Relaxed structures: V2O5

In V2O5, one V atom in 8 was replaced by Mg, Mn or Fe. All runs used one cell of 28 atoms, in which the atoms and the lattice relaxed.

Mg substituting for V in V2O5 (Pmmn), 1 in 8, spin-polarized, relaxed in r2SCAN:
28
Lattice="-3.5451 -0.03 -4.4197 3.5451 -0.03 -4.4197 0 -11.6474 -0.0763" pbc="T T T"
O 0.01 -3.753 -8.743
O 1.773 -4.071 -6.598
O 0.181 -10.013 -6.529
O -0.024 -1.763 -6.43
V 0.013 -9.998 -4.96
Mg -1.773 -7.56 -4.861
V 0.002 -1.77 -4.857
O -1.773 -9.662 -4.7
O 0.119 -8.02 -4.544
O 3.426 -8.02 -4.544
O 1.773 -5.87 -4.497
O 1.773 -2.177 -4.394
O -1.773 -2.126 -4.36
O 0.034 -0.067 -4.393
O 3.512 -0.067 -4.393
O 1.773 -9.664 -4.34
O -0.01 -3.723 -4.323
O -1.773 -5.73 -4.179
V 1.773 -7.588 -4.012
V 1.773 -4.157 -3.95
V -1.773 -4.043 -3.761
O -1.773 -7.151 -2.658
O 1.773 -7.482 -2.4
O 1.773 -4.296 -2.382
O -0.181 -9.983 -2.109
O 0.024 -1.733 -2.01
V -0.013 -9.968 -0.54
V -0.002 -1.74 -0.437

Mg substituting for V in V2O5 (Pmmn), 1 in 8, spin-polarized, relaxed in PBEsol:
28
Lattice="-3.5412 -0.0306 -4.5559 3.5412 -0.0306 -4.5559 0 -11.5631 -0.081" pbc="T T T"
O 0.008 -3.724 -8.995
O 1.771 -4.055 -6.828
O 0.175 -9.926 -6.668
O -0.037 -1.748 -6.575
V 0.011 -9.92 -5.094
Mg -1.771 -7.457 -5.116
V -0.002 -1.767 -4.999
O -1.771 -9.596 -4.85
O 0.087 -7.947 -4.633
O 3.454 -7.947 -4.633
O 1.771 -5.838 -4.635
O 1.771 -9.537 -4.497
O 1.771 -2.164 -4.542
O -1.771 -2.104 -4.487
O 0.054 -0.062 -4.518
O 3.487 -0.062 -4.518
O -0.008 -3.693 -4.44
O -1.771 -5.673 -4.315
V 1.771 -7.529 -4.121
V 1.771 -4.124 -4.072
V -1.771 -4.02 -3.861
O -1.771 -7.288 -2.988
O 1.771 -7.42 -2.506
O 1.771 -4.277 -2.503
O -0.175 -9.896 -2.112
O 0.037 -1.717 -2.019
V -0.011 -9.889 -0.538
V 0.002 -1.736 -0.443

Mg substituting for V in V2O5 (Pmmn), 1 in 8, spin-polarized, relaxed in r2SCAN+rVV10 (doubtful):
28
Lattice="-3.5212 -0.0752 -4.3051 3.5212 -0.0752 -4.3051 0 -11.7372 -0.1929" pbc="T T T"
O 0.043 -3.937 -8.477
O 0.235 -10.172 -6.571
O 1.761 -4.113 -6.325
O -0.041 -1.864 -6.257
V 0.048 -10.098 -5.009
Mg -1.761 -7.76 -4.79
O -1.761 -9.818 -4.749
O 0.158 -8.129 -4.702
V 0.021 -1.797 -4.679
O 1.761 -5.943 -4.392
O 1.761 -9.852 -4.324
O 0.041 -0.122 -4.304
O 3.48 -0.122 -4.304
O -0.043 -3.862 -4.172
O 1.761 -2.285 -4.218
V 1.761 -7.726 -4.069
O -1.761 -2.143 -4.131
O -1.761 -5.904 -3.953
V 1.761 -4.293 -3.805
V -1.761 -3.963 -3.59
O -1.761 -6.757 -2.933
O 1.761 -7.68 -2.455
O -0.235 -10.097 -2.266
O 1.761 -4.44 -2.232
O 0.041 -1.788 -1.952
V -0.048 -10.023 -0.704
O -0.158 -8.054 -0.397
V -0.021 -1.722 -0.374

Mn substituting for V in V2O5 (Pmmn), 1 in 8, spin-polarized, relaxed in r2SCAN:
28
Lattice="-3.5638 0.0043 -4.4067 3.5638 0.0043 -4.4067 0 -11.3703 0.0103" pbc="T T T"
O -0.041 -7.726 -8.736
O 0.088 -9.683 -6.46
O 0.023 -1.651 -6.479
V 0.036 -9.655 -4.888
V -0.003 -1.692 -4.907
O -1.782 -9.213 -4.498
O -1.782 -5.734 -4.456
O -1.782 -2.08 -4.467
O -3.488 -11.347 -4.405
O -0.076 -11.347 -4.405
O 1.782 -9.338 -4.356
O 0.016 -3.622 -4.386
O 3.548 -3.622 -4.386
O 1.782 -2.016 -4.422
O 0.041 -7.73 -4.33
O 1.782 -5.671 -4.34
Mn -1.782 -7.428 -3.987
V -1.782 -4.047 -3.965
V 1.782 -3.97 -3.877
V 1.782 -7.361 -3.81
O -1.782 -7.396 -2.412
O -1.782 -4.1 -2.395
O 1.782 -3.99 -2.302
O 1.782 -7.329 -2.235
O -0.088 -9.687 -2.053
O -0.023 -1.656 -2.072
V -0.036 -9.659 -0.481
V 0.003 -1.697 -0.501

Mn substituting for V in V2O5 (Pmmn), 1 in 8, spin-polarized, relaxed in PBEsol:
28
Lattice="-3.5588 0.0052 -4.4328 3.5588 0.0052 -4.4328 0 -11.3412 0.0128" pbc="T T T"
O -0.034 -7.706 -8.777
O 0.088 -9.655 -6.493
O 0.021 -1.648 -6.513
V 0.035 -9.625 -4.917
V -0.002 -1.69 -4.937
O -1.779 -9.18 -4.535
O -1.779 -5.733 -4.467
O -1.779 -2.077 -4.497
O 1.779 -2.01 -4.454
O -3.478 -11.318 -4.434
O -0.081 -11.318 -4.434
O 1.779 -9.308 -4.388
O 1.779 -5.653 -4.361
O 0.015 -3.615 -4.411
O 3.544 -3.615 -4.411
O 0.034 -7.711 -4.344
Mn -1.779 -7.406 -4
V -1.779 -4.028 -3.992
V 1.779 -3.957 -3.897
V 1.779 -7.344 -3.828
O -1.779 -7.388 -2.426
O -1.779 -4.084 -2.419
O 1.779 -3.98 -2.317
O 1.779 -7.3 -2.249
O -0.088 -9.66 -2.06
O -0.021 -1.653 -2.08
V -0.035 -9.63 -0.484
V 0.002 -1.696 -0.504

Mn substituting for V in V2O5 (Pmmn), 1 in 8, spin-polarized, relaxed in r2SCAN+rVV10:
28
Lattice="-3.5552 0.0049 -4.2353 3.5552 0.0049 -4.2353 0 -11.432 0.0114" pbc="T T T"
O -0.045 -7.765 -8.407
O 0.1 -9.728 -6.266
O -1.778 -7.368 -6.309
O 0.014 -1.667 -6.288
V 0.037 -9.712 -4.69
V -0.005 -1.699 -4.713
O -1.778 -9.267 -4.321
O -1.778 -5.753 -4.264
O -1.778 -2.086 -4.277
O -3.479 -11.409 -4.238
O -0.077 -11.409 -4.238
O 1.778 -9.39 -4.159
O 0.045 -7.77 -4.172
O 1.778 -5.709 -4.173
O 0.014 -3.642 -4.225
O 3.541 -3.642 -4.225
O 1.778 -2.029 -4.248
Mn -1.778 -7.464 -3.853
V -1.778 -4.065 -3.804
V 1.778 -7.398 -3.656
V 1.778 -3.999 -3.74
O -1.778 -7.448 -2.273
O -1.778 -4.098 -2.229
O 1.778 -4.011 -2.161
O -0.014 -1.672 -2.053
O -0.1 -9.733 -2.03
V -0.037 -9.717 -0.455
V 0.005 -1.703 -0.478

Fe substituting for V in V2O5 (Pmmn), 1 in 8, spin-polarized, relaxed in r2SCAN:
28
Lattice="-3.5356 -0.0053 -4.3184 3.5356 -0.0053 -4.3184 0 -11.5109 -0.0133" pbc="T T T"
O -0.011 -3.677 -8.609
O 0.022 -9.829 -6.376
O 0.009 -1.689 -6.363
V 0.016 -9.803 -4.802
V -0.006 -1.717 -4.79
O -1.768 -5.766 -4.378
O -3.507 -11.505 -4.34
O -0.029 -11.505 -4.34
O -1.768 -9.39 -4.334
O 1.768 -9.425 -4.315
O 0.028 -7.82 -4.34
O 3.507 -7.82 -4.34
O 0.011 -3.672 -4.29
O -1.768 -2.099 -4.333
O 1.768 -2.072 -4.315
O 1.768 -5.763 -4.231
Fe -1.768 -7.509 -4.052
V 1.768 -7.454 -3.769
V -1.768 -4.11 -3.849
V 1.768 -4.033 -3.801
O -1.768 -7.452 -2.448
O -1.768 -4.166 -2.274
O 1.768 -7.468 -2.183
O 1.768 -4.035 -2.227
O -0.022 -9.823 -2.058
O -0.009 -1.684 -2.045
V -0.016 -9.798 -0.484
V 0.006 -1.711 -0.472

Fe substituting for V in V2O5 (Pmmn), 1 in 8, spin-polarized, relaxed in r2SCAN+rVV10:
28
Lattice="-3.5321 -0.001 -4.1708 3.5321 -0.001 -4.1708 0 -11.551 -0.0014" pbc="T T T"
O -0.008 -3.683 -8.32
O 0.025 -9.849 -6.198
O -1.766 -7.49 -6.202
O -0.005 -1.698 -6.197
V 0.017 -9.836 -4.62
V -0.009 -1.717 -4.62
O -3.502 -11.54 -4.184
O -0.03 -11.54 -4.184
O -1.766 -9.415 -4.172
O 0.035 -7.844 -4.185
O 3.497 -7.844 -4.185
O -1.766 -5.779 -4.216
O -1.766 -2.098 -4.168
O 1.766 -2.08 -4.174
O 1.766 -9.455 -4.145
O 1.766 -5.789 -4.081
O 0.008 -3.682 -4.149
Fe -1.766 -7.529 -3.924
V -1.766 -4.123 -3.712
V 1.766 -4.049 -3.688
V 1.766 -7.475 -3.625
O -1.766 -7.477 -2.316
O -1.766 -4.16 -2.132
O 1.766 -4.04 -2.112
O -0.025 -9.849 -2.027
O 0.005 -1.697 -2.026
V -0.017 -9.835 -0.449
V 0.009 -1.716 -0.449
